Relaxed structures: In5GaAs5Sb

In In5GaAs5Sb, one As atom in 15 (site 1 of 5) was replaced by S or Te. All runs used one cell of 36 atoms, in which the atoms and the lattice relaxed.

In5GaAs5Sb (Cm), relaxed in r2SCAN (our DFT code):
{"group": "Cm", "cell": {"a": 16.041, "b": 4.312, "c": 10.275, "beta": 105.64}, "sites": [["As", "2a", 0.0706, 0, 0.2585], ["As", "2a", 0.1791, 0.5, 0.9757], ["As", "2a", 0.2331, 0.5, 0.6033], ["As", "2a", 0.3442, 0, 0.3194], ["As", "2a", 0.4002, 0, 0.9346], ["Ga", "2a", 0.1203, 0.5, 0.7278], ["In", "2a", 0.0559, 0.5, 0.1045], ["In", "2a", 0.2203, 0, 0.4484], ["In", "2a", 0.2744, 0, 0.0556], ["In", "2a", 0.3863, 0.5, 0.7831], ["In", "2a", 0.4435, 0.5, 0.3789], ["Sb", "2a", 0.0231, 0, 0.6591]]}

In5GaAs5Sb (Cm), relaxed in PBEsol (our DFT code):
{"group": "Cm", "cell": {"a": 16.008, "b": 4.29, "c": 10.257, "beta": 105.59}, "sites": [["As", "2a", 0.0705, 0, 0.2584], ["As", "2a", 0.179, 0.5, 0.9759], ["As", "2a", 0.2331, 0.5, 0.6035], ["As", "2a", 0.344, 0, 0.3199], ["As", "2a", 0.4002, 0, 0.9348], ["Ga", "2a", 0.1208, 0.5, 0.7284], ["In", "2a", 0.0558, 0.5, 0.1039], ["In", "2a", 0.2199, 0, 0.4478], ["In", "2a", 0.2749, 0, 0.0565], ["In", "2a", 0.3862, 0.5, 0.7825], ["In", "2a", 0.4437, 0.5, 0.3788], ["Sb", "2a", 0.0228, 0, 0.6587]]}

In5GaAs5Sb (Cm), relaxed in N12 (VASP):
{"group": "Cm", "cell": {"a": 15.998, "b": 4.287, "c": 10.252, "beta": 105.59}, "sites": [["As", "2a", 0.0705, 0, 0.2588], ["As", "2a", 0.179, 0.5, 0.9757], ["As", "2a", 0.2334, 0.5, 0.6036], ["As", "2a", 0.3438, 0, 0.3193], ["As", "2a", 0.4005, 0, 0.9352], ["Ga", "2a", 0.1208, 0.5, 0.7278], ["In", "2a", 0.0561, 0.5, 0.1046], ["In", "2a", 0.22, 0, 0.4479], ["In", "2a", 0.2748, 0, 0.056], ["In", "2a", 0.3862, 0.5, 0.7832], ["In", "2a", 0.4434, 0.5, 0.3785], ["Sb", "2a", 0.0226, 0, 0.6585]]}

In5GaAs5Sb (Cm), relaxed in HSE06 (our DFT code):
{"group": "Cm", "cell": {"a": 16.041, "b": 4.315, "c": 10.277, "beta": 105.62}, "sites": [["As", "2a", 0.0705, 0, 0.2586], ["As", "2a", 0.1792, 0.5, 0.9763], ["As", "2a", 0.2334, 0.5, 0.6031], ["As", "2a", 0.3442, 0, 0.3194], ["As", "2a", 0.4004, 0, 0.9344], ["Ga", "2a", 0.1202, 0.5, 0.7277], ["In", "2a", 0.0559, 0.5, 0.1048], ["In", "2a", 0.2202, 0, 0.4483], ["In", "2a", 0.2746, 0, 0.0556], ["In", "2a", 0.3864, 0.5, 0.7831], ["In", "2a", 0.4434, 0.5, 0.3789], ["Sb", "2a", 0.0228, 0, 0.6588]]}

S substituting for As (site 1 of 5) in In5GaAs5Sb (Cm), 1 in 15, relaxed in r2SCAN (our DFT code):
36
Lattice="2.7444 0 -9.9132 -7.997 6.494 -0.0343 7.997 6.494 0.0343" pbc="T T T"
In -1.019 6.494 -9.376
In 6.967 4.318 -9.33
In 6.967 8.67 -9.33
In 3.341 2.157 -8.865
In 3.37 6.494 -8.892
In 3.341 10.831 -8.865
As 3.156 4.345 -7.355
As -4.847 6.494 -7.374
As 3.156 8.643 -7.355
As -0.635 6.494 -6.763
As -0.642 2.159 -6.746
As -0.642 10.829 -6.746
In 0.778 4.335 -6.169
In 0.778 8.653 -6.169
In 8.777 6.494 -6.124
In 5.006 4.297 -5.456
In -2.976 6.494 -5.487
In 5.006 8.691 -5.456
As -3.168 4.332 -3.931
S 4.833 6.494 -3.909
As -3.168 8.656 -3.931
Sb 1.352 4.322 -3.415
Sb -6.694 6.494 -3.421
Sb 1.352 8.666 -3.415
Ga 2.67 2.162 -2.672
Ga 2.673 6.494 -2.687
Ga 2.67 10.826 -2.672
In -1.185 4.346 -2.17
In -1.185 8.642 -2.17
In 6.784 6.494 -2.079
As -1.424 2.186 -0.668
As -1.4 6.494 -0.664
As -1.424 10.802 -0.668
As -5.069 4.334 -0.256
As -5.069 8.654 -0.256
As 2.974 6.494 -0.239

S substituting for As (site 1 of 5) in In5GaAs5Sb (Cm), 1 in 15, relaxed in PBEsol (our DFT code):
36
Lattice="2.7247 0 -9.8716 -7.958 6.4704 -0.0392 7.958 6.4704 0.0392" pbc="T T T"
In 6.924 4.301 -9.282
In -1.023 6.47 -9.334
In 6.924 8.64 -9.282
In 3.352 6.47 -8.861
In 3.316 2.148 -8.825
In 3.316 10.792 -8.825
As 3.136 4.331 -7.327
As -4.828 6.47 -7.347
As 3.136 8.61 -7.327
As -0.646 2.15 -6.715
As -0.638 6.47 -6.733
As -0.646 10.791 -6.715
In 0.768 4.319 -6.147
In 8.728 6.47 -6.093
In 0.768 8.622 -6.147
In -2.97 6.47 -5.465
In 4.97 4.284 -5.425
In 4.97 8.657 -5.425
As -3.15 4.318 -3.916
S 4.813 6.47 -3.895
As -3.15 8.623 -3.916
Sb 1.35 4.305 -3.408
Sb -6.666 6.47 -3.414
Sb 1.35 8.635 -3.408
Ga 2.653 2.15 -2.658
Ga 2.668 6.47 -2.684
Ga 2.653 10.791 -2.658
In -1.173 4.332 -2.165
In -1.173 8.608 -2.165
In 6.744 6.47 -2.067
As -1.419 2.182 -0.667
As -1.395 6.47 -0.662
As -1.419 10.759 -0.667
As -5.045 4.319 -0.255
As -5.045 8.622 -0.255
As 2.967 6.47 -0.24

S substituting for As (site 1 of 5) in In5GaAs5Sb (Cm), 1 in 15, relaxed in N12 (VASP):
36
Lattice="2.7228 0 -9.8531 -7.958 6.4755 -0.0408 7.958 6.4755 0.0408" pbc="T T T"
In 6.925 4.311 -9.27
In -1.02 6.476 -9.315
In 6.925 8.64 -9.27
In 3.315 2.151 -8.806
In 3.35 6.476 -8.847
In 3.315 10.8 -8.806
As 3.137 4.337 -7.314
As -4.824 6.476 -7.336
As 3.137 8.614 -7.314
As -0.641 2.147 -6.707
As -0.637 6.476 -6.718
As -0.641 10.804 -6.707
In 0.765 4.319 -6.148
In 8.732 6.476 -6.088
In 0.765 8.632 -6.148
In -2.972 6.476 -5.453
In 4.971 4.28 -5.418
In 4.971 8.671 -5.418
As -3.158 4.322 -3.905
S 4.798 6.476 -3.876
As -3.158 8.629 -3.905
Sb 1.346 4.307 -3.402
Sb -6.664 6.476 -3.41
Sb 1.346 8.644 -3.402
Ga 2.663 6.476 -2.697
Ga 2.648 2.152 -2.637
Ga 2.648 10.799 -2.637
In -1.181 4.338 -2.157
In -1.181 8.613 -2.157
In 6.746 6.476 -2.053
As -1.413 2.184 -0.666
As -1.393 6.476 -0.661
As -1.413 10.767 -0.666
As 2.963 6.476 -0.254
As -5.04 4.322 -0.243
As -5.04 8.629 -0.243

S substituting for As (site 1 of 5) in In5GaAs5Sb (Cm), 1 in 15, relaxed in HSE06 (our DFT code):
36
Lattice="2.7651 0 -9.9 -8.0142 6.4975 -0.0223 8.0142 6.4975 0.0223" pbc="T T T"
In -1.005 6.498 -9.356
In 7.011 4.319 -9.328
In 7.011 8.676 -9.328
In 3.359 2.167 -8.856
In 3.383 6.498 -8.881
In 3.359 10.828 -8.856
As -4.824 6.498 -7.369
As 3.178 4.348 -7.346
As 3.178 8.647 -7.346
As -0.615 2.155 -6.732
As -0.625 6.498 -6.743
As -0.615 10.84 -6.732
In 0.799 4.336 -6.17
In 0.799 8.659 -6.17
In 8.838 6.498 -6.144
In 5.035 4.313 -5.452
In -2.973 6.498 -5.469
In 5.035 8.682 -5.452
As -3.174 4.332 -3.927
S 4.815 6.498 -3.893
As -3.174 8.663 -3.927
Sb 1.341 4.33 -3.398
Sb -6.713 6.498 -3.409
Sb 1.341 8.666 -3.398
Ga 2.677 2.158 -2.674
Ga 2.676 6.498 -2.684
Ga 2.677 10.837 -2.674
In -1.203 4.35 -2.159
In -1.203 8.645 -2.159
In 6.788 6.498 -2.099
As -1.422 2.183 -0.669
As -1.411 6.498 -0.656
As -1.422 10.812 -0.669
As -5.081 4.336 -0.24
As 2.973 6.498 -0.237
As -5.081 8.659 -0.24

Te substituting for As (site 1 of 5) in In5GaAs5Sb (Cm), 1 in 15, relaxed in r2SCAN (our DFT code):
36
Lattice="2.7587 0 -9.989 -8.0409 6.5309 -0.0351 8.0409 6.5309 0.0351" pbc="T T T"
In -1.017 6.531 -9.453
In 7.003 4.338 -9.419
In 7.003 8.724 -9.419
In 3.362 2.169 -8.928
In 3.362 6.531 -8.923
In 3.362 10.893 -8.928
As 3.161 4.348 -7.419
As -4.869 6.531 -7.428
As 3.161 8.714 -7.419
As -0.597 2.196 -6.841
As -0.638 6.531 -6.823
As -0.597 10.866 -6.841
In 0.791 4.376 -6.208
In 8.817 6.531 -6.172
In 0.791 8.686 -6.208
In 5.083 4.165 -5.618
In 5.083 8.896 -5.618
In -2.993 6.531 -5.524
As -3.191 4.382 -3.962
Te 4.859 6.531 -3.951
As -3.191 8.68 -3.962
Sb -6.667 6.531 -3.471
Sb 1.302 4.322 -3.434
Sb 1.302 8.74 -3.434
Ga 2.685 2.185 -2.691
Ga 2.685 10.877 -2.691
Ga 2.469 6.531 -2.588
In -1.221 4.358 -2.177
In -1.221 8.704 -2.177
In 6.989 6.531 -1.987
As -1.407 6.531 -0.669
As -1.42 2.204 -0.649
As -1.42 10.858 -0.649
As -5.095 4.365 -0.265
As -5.095 8.697 -0.265
As 2.952 6.531 -0.182

Te substituting for As (site 1 of 5) in In5GaAs5Sb (Cm), 1 in 15, relaxed in PBEsol (our DFT code):
36
Lattice="2.7339 0 -9.9423 -7.9994 6.5116 -0.0435 7.9994 6.5116 0.0435" pbc="T T T"
In 6.951 4.322 -9.366
In -1.024 6.512 -9.411
In 6.951 8.701 -9.366
In 3.33 2.162 -8.884
In 3.334 6.512 -8.885
In 3.33 10.861 -8.884
As 3.138 4.337 -7.387
As -4.851 6.512 -7.403
As 3.138 8.686 -7.387
As -0.599 2.187 -6.808
As -0.644 6.512 -6.794
As -0.599 10.836 -6.808
In 0.777 4.363 -6.182
In 0.777 8.66 -6.182
In 8.765 6.512 -6.135
In 5.044 4.156 -5.583
In 5.044 8.867 -5.583
In -2.989 6.512 -5.503
As -3.171 4.371 -3.95
Te 4.832 6.512 -3.93
As -3.171 8.652 -3.95
Sb -6.636 6.512 -3.465
Sb 1.3 4.308 -3.42
Sb 1.3 8.715 -3.42
Ga 2.67 2.174 -2.676
Ga 2.67 10.849 -2.676
Ga 2.454 6.512 -2.577
In -1.213 4.346 -2.168
In -1.213 8.677 -2.168
In 6.945 6.512 -1.971
As -1.399 6.512 -0.67
As -1.414 2.2 -0.648
As -1.414 10.823 -0.648
As -5.07 4.355 -0.266
As -5.07 8.669 -0.266
As 2.943 6.512 -0.18

Te substituting for As (site 1 of 5) in In5GaAs5Sb (Cm), 1 in 15, relaxed in N12 (VASP):
36
Lattice="2.72 0 -9.9313 -7.9926 6.5211 -0.0527 7.9926 6.5211 0.0527" pbc="T T T"
In 6.937 4.331 -9.357
In -1.034 6.521 -9.409
In 6.937 8.711 -9.357
In 3.314 2.166 -8.872
In 3.313 6.521 -8.874
In 3.314 10.876 -8.872
As 3.13 4.342 -7.383
As -4.852 6.521 -7.408
As 3.13 8.7 -7.383
As -0.607 2.187 -6.809
As -0.644 6.521 -6.792
As -0.607 10.855 -6.809
In 0.765 4.365 -6.178
In 0.765 8.677 -6.178
In 8.748 6.521 -6.121
In 5.027 4.162 -5.574
In 5.027 8.881 -5.574
In -2.994 6.521 -5.506
As -3.168 4.378 -3.955
As -3.168 8.665 -3.955
Te 4.831 6.521 -3.922
Sb -6.639 6.521 -3.466
Sb 1.298 4.316 -3.408
Sb 1.298 8.726 -3.408
Ga 2.663 2.174 -2.667
Ga 2.663 10.868 -2.667
Ga 2.451 6.521 -2.565
In -1.225 4.351 -2.16
In -1.225 8.691 -2.16
In 6.93 6.521 -1.951
As -1.396 6.521 -0.673
As -1.408 2.201 -0.649
As -1.408 10.841 -0.649
As -5.061 4.357 -0.269
As -5.061 8.685 -0.269
As 2.94 6.521 -0.175

Te substituting for As (site 1 of 5) in In5GaAs5Sb (Cm), 1 in 15, relaxed in HSE06 (our DFT code):
36
Lattice="2.7591 0 -9.9739 -8.0463 6.5386 -0.0362 8.0463 6.5386 0.0362" pbc="T T T"
In 7.013 4.34 -9.405
In -1.013 6.539 -9.441
In 7.013 8.737 -9.405
In 3.361 2.171 -8.914
In 3.359 6.539 -8.912
In 3.361 10.906 -8.914
As 3.163 4.354 -7.415
As -4.873 6.539 -7.422
As 3.163 8.723 -7.415
As -0.6 2.196 -6.825
As -0.637 6.539 -6.81
As -0.6 10.881 -6.825
In 0.793 4.38 -6.205
In 8.827 6.539 -6.165
In 0.793 8.698 -6.205
In 5.077 4.171 -5.611
In 5.077 8.906 -5.611
In -2.999 6.539 -5.522
As -3.186 4.388 -3.962
Te 4.864 6.539 -3.95
As -3.186 8.689 -3.962
Sb -6.689 6.539 -3.459
Sb 1.298 4.328 -3.421
Sb 1.298 8.749 -3.421
Ga 2.692 2.182 -2.69
Ga 2.692 10.895 -2.69
Ga 2.478 6.539 -2.59
In -1.229 4.365 -2.167
In -1.229 8.712 -2.167
In 6.977 6.539 -1.977
As -1.406 6.539 -0.668
As -1.418 2.208 -0.647
As -1.418 10.869 -0.647
As -5.097 4.371 -0.258
As -5.097 8.706 -0.258
As 2.957 6.539 -0.178
